Relaxed structures: SbBiSeTe2

In a sheet of SbBiSeTe2, every Bi atom was replaced by Sc or In. Each began in the structure of SbBiSeTe2, and the atoms and the in-plane lattice relaxed within its symmetry.

A sheet of SbBiSeTe2, relaxed in PBE (Quantum ESPRESSO):
5
Lattice="4.2855 0 0 -2.1428 3.7114 0 0 0 20.1307" pbc="T T F"
Te 2.143 1.237 6.472
Bi 0 0 8.265
Se 0 2.474 10.16
Sb 2.143 1.237 11.948
Te 0 0 13.664

A sheet of SbBiSeTe2, relaxed in LDA (VASP):
5
Lattice="4.1846 0 0 -2.0923 3.624 0 0 0 20.1307" pbc="T T F"
Te 2.092 1.208 6.525
Bi 0 0 8.311
Se 0 2.416 10.162
Sb 2.092 1.208 11.901
Te 0 0 13.611

A sheet of SbScSeTe2, relaxed in PBE (Quantum ESPRESSO):
5
Lattice="4.1385 0 0 -2.0692 3.584 0 0 0 19.8417" pbc="T T F"
Te 2.069 1.195 6.597
Sc 0 0 8.156
Se 0 2.389 9.8
Sb 2.069 1.195 11.734
Te 0 0 13.49

A sheet of SbScSeTe2, relaxed in LDA (VASP):
5
Lattice="4.0334 0 0 -2.0167 3.4931 0 0 0 19.8417" pbc="T T F"
Te 2.017 1.164 6.648
Sc 0 0 8.201
Se 0 2.329 9.795
Sb 2.017 1.164 11.689
Te 0 0 13.444

A sheet of SbInSeTe2, relaxed in PBE (Quantum ESPRESSO):
5
Lattice="4.2315 0 0 -2.1158 3.6646 0 0 0 19.907" pbc="T T F"
Te 2.116 1.222 6.632
In 0 0 8.147
Se 0 2.443 9.944
Sb 2.116 1.222 11.741
Te 0 0 13.478

A sheet of SbInSeTe2, relaxed in LDA (VASP):
5
Lattice="4.1285 0 0 -2.0643 3.5754 0 0 0 19.907" pbc="T T F"
Te 2.064 1.192 6.699
In 0 0 8.198
Se 0 2.384 9.937
Sb 2.064 1.192 11.686
Te 0 0 13.421

A sheet of SbInSeTe2, held on the lattice of SbBiSeTe2, relaxed in PBE (Quantum ESPRESSO):
5
Lattice="4.2838 0 0 -2.1419 3.7098 0 0 0 20.1307" pbc="T T F"
Te 2.142 1.237 6.79
In 0 0 8.278
Se 0 2.473 10.064
Sb 2.142 1.237 11.834
Te 0 0 13.546

A sheet of SbInSeTe2, held on the lattice of SbBiSeTe2, relaxed in LDA (VASP):
5
Lattice="4.1844 0 0 -2.0922 3.6238 0 0 0 20.1307" pbc="T T F"
Te 2.092 1.208 6.864
In 0 0 8.332
Se 0 2.416 10.057
Sb 2.092 1.208 11.775
Te 0 0 13.482
